SrNi9As2P3 (P63/mmc)

The starting structure is that of SrNi9P5 (P63/mmc), with the P on one of its sites replaced by As.

VASP relaxed the atoms and the lattice in PBE, with PBE PAW potentials (P, Ni_pv, As, Sr_sv), a 520 eV cutoff, Gaussian smearing of 0.1 eV and 5×5×3 k-points along the computed cell's own vectors. The spins are collinear and spin–orbit coupling is left out, so no moment has an orbital part. An atom's moment is the part within a sphere round it, so the atoms' moments needn't add up to the cell's.

Computing times, on virtual CPUs of a shared Intel Xeon server
Method | k-points | Work | Runs | Total CPU time
PBE (VASP) | 5×5×3 | 1 cell of 30 atoms, relaxed | 3 | 2.8 h
A total includes any relaxation, mostly from another method's geometry, and further runs for band edges, spin states, other properties or references, whose cells and meshes can differ.

The PBE formation energy is against the pure elements, each relaxed by the same method, and has no fitted corrections. In a test on known compounds, such values lay typically 0.05 eV per atom from measured enthalpies, and over 0.18 in one case of ten. It doesn't show whether the crystal is stable against other compounds.

The crystal is hexagonal, P63/mmc (No. 194), with a = 6.661 Å, c = 10.797 Å. These and the sites are of the conventional cell, and the computed one has 30 atoms.

Element | Site | Position | Spin moment in PBE (μB)
P | 6h | 0.3436, 0.1718, 1/4 | 0.00
Ni | 12k | 0.5374, 0.0748, 0.1134 | 0.00
Ni | 6h | 0.1979, 0.3958, 1/4 | 0.00
As | 4f | 1/3, 2/3, 0.0625 | 0.00
Sr | 2a | 0, 0, 0 | 0.00

Net spin moment of the 30-atom cell: PBE gives 0.00 μB
Formation energy: PBE gives −0.592 eV/atom
Volume: PBE gives 13.83 Å³ per atom

In PBE the state given has no atom with a moment of 0.1 μB or more, and no gap or one of under 0.1 eV. Its spins started with sizes of 1.5 μB on Ni. The crystal was relaxed from a start with parallel spins. No antiparallel start was tried, and one might keep its moments. The relaxation kept the symmetry of the atoms and their starting spins. Any distortions of under 0.02 Å were then averaged out.